Computed properties of CaTlInN2 (Cm)

The starting structure is that of CaIn2N2 (C2/m), with half of the In replaced by Tl in one ordered arrangement.

Method
We optimised the atoms and lattice with plane-wave PBEsol in VASP, keeping the symmetry. We then ran the hybrid HSE06@PBE (GPAW) on the result. For comparison we relaxed it with the machine-learned potential PET-OMat-S.

Computing times, on virtual CPUs of a shared server
Method | k-points | One run
PBEsol (VASP) | 9×9×4 | not given
SCAN (VASP) | 9×9×4 | not given
HSE06@PBE (GPAW) | 5×5×2 | 2 min on 2 CPUs
PET-OMat-S | n/a | under 1 s on 1 CPU
One run is the wall time to compute the 5-atom cell from scratch, at fixed geometry with those k-points, plus any analysis of its bands, orbitals and charges, which differs between methods.

A machine-learned potential finds that this structure, once disturbed, distorts and gains at least 81 meV per atom. The HSE06@PBE k-mesh misses a band edge, which was reached by a step of 0.41 eV along the PBEsol bands. Spin-orbit coupling is left out of the properties listed below, though the crystal holds Tl.

Properties
Property | Method and value
Band gap (eV) | PBEsol gives 0.27, HSE06@PBE gives 1.07
Formation energy (eV/atom) | PBEsol gives −0.237, PET-OMat-S gives −0.148
Volume per atom (Å³) | PBEsol gives 16.12, PET-OMat-S gives 17.20

The PBEsol gap is so narrow that the bands may be crossed or inverted.

Stability
At 0 K, PET-OMat-S finds a vibration that is very soft or unstable.

Structure
{"space_group": "Cm (No. 8)", "abc_angstrom": [6.012, 3.452, 7.983], "angles": [90, 103.39, 90], "sites": [["N", "2a", 0.3969, 0, 0.7037], ["N", "2a", 0.6122, 0, 0.3219], ["Ca", "2a", 0.9975, 0, 0.4912], ["In", "2a", 0.7672, 0, 0.8287], ["Tl", "2a", 0.2263, 0, 0.1546]]}

Ca has 6 N at 2.39 to 2.60 Å; Tl has 3 N at 2.38 to 2.39 Å; In has 3 N at 2.22 Å.